Relaxed structures: Ti3Hg

In Ti3Hg, every Ti atom was replaced by Mg, Pd, Ag or Ta. Each began in the structure of Ti3Hg, and the atoms and the lattice relaxed within its symmetry.

Ti3Hg (Pm-3m), relaxed in PBEsol (VASP):
{"group": "Pm-3m", "cell": {"a": 4.077}, "sites": [["Hg", "1a", 0, 0, 0], ["Ti", "3c", 0, 0.5, 0.5]]}

Ti3Hg (Pm-3m), relaxed in RPBE (Quantum ESPRESSO):
{"group": "Pm-3m", "cell": {"a": 4.176}, "sites": [["Hg", "1a", 0, 0, 0], ["Ti", "3c", 0, 0.5, 0.5]]}

Ti3Hg (Pm-3m), relaxed in r2SCAN (VASP):
{"group": "Pm-3m", "cell": {"a": 4.123}, "sites": [["Hg", "1a", 0, 0, 0], ["Ti", "3c", 0, 0.5, 0.5]]}

Ti3Hg (Pm-3m), relaxed in PBE (CP2K):
{"group": "Pm-3m", "cell": {"a": 4.141}, "sites": [["Hg", "1a", 0, 0, 0], ["Ti", "3c", 0, 0.5, 0.5]]}

Mg3Hg (Pm-3m), relaxed in PBEsol (VASP):
{"group": "Pm-3m", "cell": {"a": 4.355}, "sites": [["Hg", "1a", 0, 0, 0], ["Mg", "3c", 0, 0.5, 0.5]]}

Mg3Hg (Pm-3m), relaxed in PBE (CP2K):
{"group": "Pm-3m", "cell": {"a": 4.469}, "sites": [["Hg", "1a", 0, 0, 0], ["Mg", "3c", 0, 0.5, 0.5]]}

Pd3Hg (Pm-3m), relaxed in PBEsol (VASP):
{"group": "Pm-3m", "cell": {"a": 3.977}, "sites": [["Hg", "1a", 0, 0, 0], ["Pd", "3c", 0, 0.5, 0.5]]}

Pd3Hg (Pm-3m), relaxed in PBE (CP2K):
{"group": "Pm-3m", "cell": {"a": 4.059}, "sites": [["Hg", "1a", 0, 0, 0], ["Pd", "3c", 0, 0.5, 0.5]]}

Ta3Hg (Pm-3m), relaxed in PBEsol (VASP):
{"group": "Pm-3m", "cell": {"a": 4.151}, "sites": [["Hg", "1a", 0, 0, 0], ["Ta", "3c", 0, 0.5, 0.5]]}

Ta3Hg (Pm-3m), relaxed in RPBE (Quantum ESPRESSO):
{"group": "Pm-3m", "cell": {"a": 4.223}, "sites": [["Hg", "1a", 0, 0, 0], ["Ta", "3c", 0, 0.5, 0.5]]}

Ta3Hg (Pm-3m), relaxed in r2SCAN (VASP):
{"group": "Pm-3m", "cell": {"a": 4.183}, "sites": [["Hg", "1a", 0, 0, 0], ["Ta", "3c", 0, 0.5, 0.5]]}

Ta3Hg (Pm-3m), relaxed in PBE (CP2K):
{"group": "Pm-3m", "cell": {"a": 4.198}, "sites": [["Hg", "1a", 0, 0, 0], ["Ta", "3c", 0, 0.5, 0.5]]}

Ag3Hg (Pm-3m), held on the lattice of Ti3Hg, relaxed in PBEsol (VASP):
{"group": "Pm-3m", "cell": {"a": 4.077}, "sites": [["Ag", "3c", 0, 0.5, 0.5], ["Hg", "1a", 0, 0, 0]]}

Ag3Hg (Pm-3m), held on the lattice of Ti3Hg, relaxed in PBE (CP2K):
{"group": "Pm-3m", "cell": {"a": 4.142}, "sites": [["Ag", "3c", 0, 0.5, 0.5], ["Hg", "1a", 0, 0, 0]]}
